PbBi2SnO6 (P4/mmm)

This crystal was modelled from PbTi2SnO6 (P4/mmm; itself made from PbTiO3 by substitution) by replacing Ti by Bi.

Structure relaxed by PBE in our DFT code. Relaxed separately: the machine-learned potential SevenNet-0.

Computing times, on virtual CPUs of a shared Intel Xeon (Granite Rapids) server
Method | k-points | One run
PBE (our DFT code) | 8×8×4 | 79 s on 1 CPU
r2SCAN (VASP) | 8×8×4 | not given
HSE06 (VASP) | 4×4×2 | not given
SevenNet-0 | n/a | under 1 s on 1 CPU
One run is the wall time to compute the 10-atom cell from scratch, at fixed geometry with those k-points, plus any analysis of its bands, orbitals and charges, which differs between methods.

A machine-learned potential finds that this structure, once disturbed, distorts and gains at least 200 meV per atom. The density of states is a broadened average over interpolated bands, and can be 20% or more from the value at the Fermi level itself.

data_PbBi2SnO6
_symmetry_space_group_name_H-M 'P4/mmm'
_symmetry_Int_Tables_number 123
_cell_length_a 4.362
_cell_length_b 4.362
_cell_length_c 8.724
_cell_angle_alpha 90
_cell_angle_beta 90
_cell_angle_gamma 90
loop_
_atom_site_label
_atom_site_fract_x
_atom_site_fract_y
_atom_site_fract_z
O1 0 0.5 0.2486
O2 0.5 0.5 0
O3 0.5 0.5 0.5
Bi1 0.5 0.5 0.2491
Sn1 0 0 0
Pb1 0 0 0.5

Method | Formation energy (eV/atom) | Volume per atom (Å³) | Density of states at E_F (states/eV per atom)
PBE | −0.808 | 16.60 | 0.16
SevenNet-0 | n/a | 16.55 | n/a

It has no band gap in PBE, and the states at the Fermi level are mainly O p and Bi s.

At 0 K, SevenNet-0 finds it unstable, with imaginary vibration at the zone centre (down to 200i cm⁻¹).